Relaxed structures: MgRhZn

In MgRhZn, every Rh atom was replaced by Cu, Ag or Ir. Each began in the structure of MgRhZn, and the atoms and the lattice relaxed within its symmetry.

MgRhZn (I4mm), relaxed in LDA (VASP):
{"group": "I4mm", "cell": {"a": 3.103, "c": 8.882}, "sites": [["Mg", "2a", 0, 0, 0.9979], ["Rh", "2a", 0, 0, 0.6668], ["Zn", "2a", 0, 0, 0.3106]]}

MgRhZn (I4mm), relaxed in SCAN+rVV10 (VASP):
{"group": "I4mm", "cell": {"a": 3.125, "c": 8.87}, "sites": [["Mg", "2a", 0, 0, 0.9983], ["Rh", "2a", 0, 0, 0.6666], ["Zn", "2a", 0, 0, 0.3104]]}

MgCuZn (I4mm), relaxed in PBEsol (our DFT code):
{"group": "I4mm", "cell": {"a": 3.067, "c": 9.372}, "sites": [["Cu", "2a", 0, 0, 0.6731], ["Mg", "2a", 0, 0, 0.9976], ["Zn", "2a", 0, 0, 0.3046]]}

MgCuZn (I4mm), relaxed in LDA (VASP):
{"group": "I4mm", "cell": {"a": 3.03, "c": 9.236}, "sites": [["Cu", "2a", 0, 0, 0.6728], ["Mg", "2a", 0, 0, 0.9975], ["Zn", "2a", 0, 0, 0.305]]}

MgCuZn (I4mm), relaxed in SCAN+rVV10 (VASP):
{"group": "I4mm", "cell": {"a": 3.046, "c": 9.298}, "sites": [["Cu", "2a", 0, 0, 0.6714], ["Mg", "2a", 0, 0, 0.998], ["Zn", "2a", 0, 0, 0.3059]]}

MgAgZn (I4mm), relaxed in PBEsol (our DFT code) (doubtful: two programs disagree under PBEsol):
{"group": "I4mm", "cell": {"a": 3.323, "c": 8.965}, "sites": [["Ag", "2a", 0, 0, 0.6653], ["Mg", "2a", 0, 0, 0.9915], ["Zn", "2a", 0, 0, 0.3185]]}

MgAgZn (I4mm), relaxed in LDA (VASP):
{"group": "I4mm", "cell": {"a": 3.282, "c": 8.825}, "sites": [["Ag", "2a", 0, 0, 0.6649], ["Mg", "2a", 0, 0, 0.9915], ["Zn", "2a", 0, 0, 0.319]]}

MgAgZn (I4mm), relaxed in SCAN+rVV10 (VASP):
{"group": "I4mm", "cell": {"a": 3.306, "c": 8.894}, "sites": [["Ag", "2a", 0, 0, 0.6641], ["Mg", "2a", 0, 0, 0.9914], ["Zn", "2a", 0, 0, 0.3199]]}

MgIrZn (I4mm), relaxed in LDA (VASP):
{"group": "I4mm", "cell": {"a": 3.13, "c": 8.757}, "sites": [["Ir", "2a", 0, 0, 0.6658], ["Mg", "2a", 0, 0, 0.996], ["Zn", "2a", 0, 0, 0.3135]]}

MgIrZn (I4mm), relaxed in SCAN+rVV10 (VASP):
{"group": "I4mm", "cell": {"a": 3.13, "c": 8.724}, "sites": [["Ir", "2a", 0, 0, 0.6652], ["Mg", "2a", 0, 0, 0.9961], ["Zn", "2a", 0, 0, 0.314]]}

MgAgZn (I4mm), held on the lattice of MgRhZn, relaxed in r2SCAN (our DFT code):
{"group": "I4mm", "cell": {"a": 3.138, "c": 9.064}, "sites": [["Ag", "2a", 0, 0, 0.664], ["Mg", "2a", 0, 0, 0.99], ["Zn", "2a", 0, 0, 0.3213]]}

MgAgZn (I4mm), held on the lattice of MgRhZn, relaxed in PBEsol (our DFT code):
{"group": "I4mm", "cell": {"a": 3.121, "c": 9.089}, "sites": [["Ag", "2a", 0, 0, 0.6644], ["Mg", "2a", 0, 0, 0.9902], ["Zn", "2a", 0, 0, 0.3207]]}

MgAgZn (I4mm), held on the lattice of MgRhZn, relaxed in LDA (VASP):
{"group": "I4mm", "cell": {"a": 3.103, "c": 8.881}, "sites": [["Ag", "2a", 0, 0, 0.6638], ["Mg", "2a", 0, 0, 0.99], ["Zn", "2a", 0, 0, 0.3215]]}

MgAgZn (I4mm), held on the lattice of MgRhZn, relaxed in SCAN+rVV10 (VASP):
{"group": "I4mm", "cell": {"a": 3.125, "c": 8.869}, "sites": [["Ag", "2a", 0, 0, 0.663], ["Mg", "2a", 0, 0, 0.9902], ["Zn", "2a", 0, 0, 0.3221]]}
